Relaxed structures: LaTi2Rh2

In LaTi2Rh2, a fraction x of the Rh atoms was replaced by Pd. Every composition used one cell of 10 atoms with 4 of these sites, and the atoms and the lattice relaxed.

LaTi2Rh2 (Fmmm), relaxed in r2SCAN (our DFT code):
{"group": "Fmmm", "cell": {"a": 6.084, "b": 6.088, "c": 10.762}, "sites": [["La", "4a", 0, 0, 0], ["Rh", "8i", 0, 0, 0.3728], ["Ti", "8f", 0.25, 0.25, 0.25]]}

LaTi2Rh2 (started in Fmmm), relaxed in PBEsol (our DFT code) (doubtful: it relaxed to a cell whose proportions differ from the given one's by over 8%):
{"group": "I4/mmm", "cell": {"a": 4.275, "c": 10.581}, "sites": [["La", "2a", 0, 0, 0], ["Rh", "4e", 0, 0, 0.3735], ["Ti", "4d", 0, 0.5, 0.25]]}

LaTi2Rh2 (Fmmm), relaxed in HSE06 (our DFT code):
{"group": "Fmmm", "cell": {"a": 6.04, "b": 6.053, "c": 10.821}, "sites": [["La", "4a", 0, 0, 0], ["Rh", "8i", 0, 0, 0.3722], ["Ti", "8f", 0.25, 0.25, 0.25]]}

La2Ti4PdRh3 (Amm2), relaxed in PBEsol (our DFT code) (doubtful: it relaxed to a cell whose proportions differ from the given one's by over 8%):
{"group": "Amm2", "cell": {"a": 6.097, "b": 6.101, "c": 10.503}, "sites": [["La", "2a", 0, 0, 0.0009], ["La", "2b", 0.5, 0, 0.5007], ["Pd", "2b", 0.5, 0, 0.1221], ["Rh", "2a", 0, 0, 0.3727], ["Rh", "2a", 0, 0, 0.628], ["Rh", "2b", 0.5, 0, 0.8693], ["Ti", "8f", 0.2466, 0.2474, 0.7515]]}

La2Ti4PdRh3 (Amm2), relaxed in HSE06 (our DFT code):
{"group": "Amm2", "cell": {"a": 6.114, "b": 6.117, "c": 10.696}, "sites": [["La", "2a", 0, 0, 0.999], ["La", "2b", 0.5, 0, 0.499], ["Pd", "2b", 0.5, 0, 0.8778], ["Rh", "2a", 0, 0, 0.3708], ["Rh", "2a", 0, 0, 0.6288], ["Rh", "2b", 0.5, 0, 0.1318], ["Ti", "8f", 0.2458, 0.2466, 0.2482]]}

LaTi2PdRh (Fmm2), relaxed in r2SCAN (our DFT code):
{"group": "Fmm2", "cell": {"a": 6.183, "b": 6.188, "c": 10.64}, "sites": [["La", "4a", 0, 0, 0.9983], ["Pd", "4a", 0, 0, 0.3765], ["Rh", "4a", 0, 0, 0.6319], ["Ti", "8b", 0.25, 0.25, 0.2467]]}

LaTi2PdRh (Fmm2), relaxed in PBEsol (our DFT code) (doubtful: it relaxed to a cell whose proportions differ from the given one's by over 8%):
{"group": "Fmm2", "cell": {"a": 6.137, "b": 6.141, "c": 10.475}, "sites": [["La", "4a", 0, 0, 0.9984], ["Pd", "4a", 0, 0, 0.3768], ["Rh", "4a", 0, 0, 0.6311], ["Ti", "8b", 0.25, 0.25, 0.2468]]}

LaTi2PdRh (Fmm2), relaxed in mBEEF (VASP):
{"group": "Fmm2", "cell": {"a": 6.147, "b": 6.159, "c": 10.613}, "sites": [["La", "4a", 0, 0, 0.0016], ["Pd", "4a", 0, 0, 0.6231], ["Rh", "4a", 0, 0, 0.3686], ["Ti", "8b", 0.25, 0.25, 0.2533]]}

LaTi2PdRh (Fmm2), relaxed in HSE06 (our DFT code):
{"group": "Fmm2", "cell": {"a": 6.161, "b": 6.164, "c": 10.657}, "sites": [["La", "4a", 0, 0, 0.998], ["Pd", "4a", 0, 0, 0.3765], ["Rh", "4a", 0, 0, 0.6326], ["Ti", "8b", 0.25, 0.25, 0.2464]]}

La2Ti4Pd3Rh (Amm2), relaxed in PBEsol (our DFT code) (doubtful: it relaxed to a cell whose proportions differ from the given one's by over 8%):
{"group": "Amm2", "cell": {"a": 6.195, "b": 6.18, "c": 10.42}, "sites": [["La", "2a", 0, 0, 0.0004], ["La", "2b", 0.5, 0, 0.5009], ["Pd", "2a", 0, 0, 0.3739], ["Pd", "2a", 0, 0, 0.6273], ["Pd", "2b", 0.5, 0, 0.1239], ["Rh", "2b", 0.5, 0, 0.8672], ["Ti", "8f", 0.2537, 0.2474, 0.7516]]}

La2Ti4Pd3Rh (Amm2), relaxed in HSE06 (our DFT code):
{"group": "Amm2", "cell": {"a": 6.227, "b": 6.205, "c": 10.605}, "sites": [["La", "2a", 0, 0, 0.0005], ["La", "2b", 0.5, 0, 0.5012], ["Pd", "2a", 0, 0, 0.3732], ["Pd", "2a", 0, 0, 0.6276], ["Pd", "2b", 0.5, 0, 0.1246], ["Rh", "2b", 0.5, 0, 0.8657], ["Ti", "8f", 0.2544, 0.2467, 0.7518]]}

LaTi2Pd2 (Fmmm), relaxed in r2SCAN (our DFT code):
{"group": "Fmmm", "cell": {"a": 6.272, "b": 6.276, "c": 10.58}, "sites": [["La", "4a", 0, 0, 0], ["Pd", "8i", 0, 0, 0.372], ["Ti", "8f", 0.25, 0.25, 0.25]]}

LaTi2Pd2 (Fmmm), relaxed in PBEsol (our DFT code) (doubtful: it relaxed to a cell whose proportions differ from the given one's by over 8%):
{"group": "Fmmm", "cell": {"a": 6.227, "b": 6.231, "c": 10.397}, "sites": [["La", "4a", 0, 0, 0], ["Pd", "8i", 0, 0, 0.3722], ["Ti", "8f", 0.25, 0.25, 0.25]]}

LaTi2Pd2 (started in Fmmm), relaxed in HSE06 (our DFT code):
{"group": "I4/mmm", "cell": {"a": 4.422, "c": 10.613}, "sites": [["La", "2a", 0, 0, 0], ["Pd", "4e", 0, 0, 0.3719], ["Ti", "4d", 0, 0.5, 0.25]]}
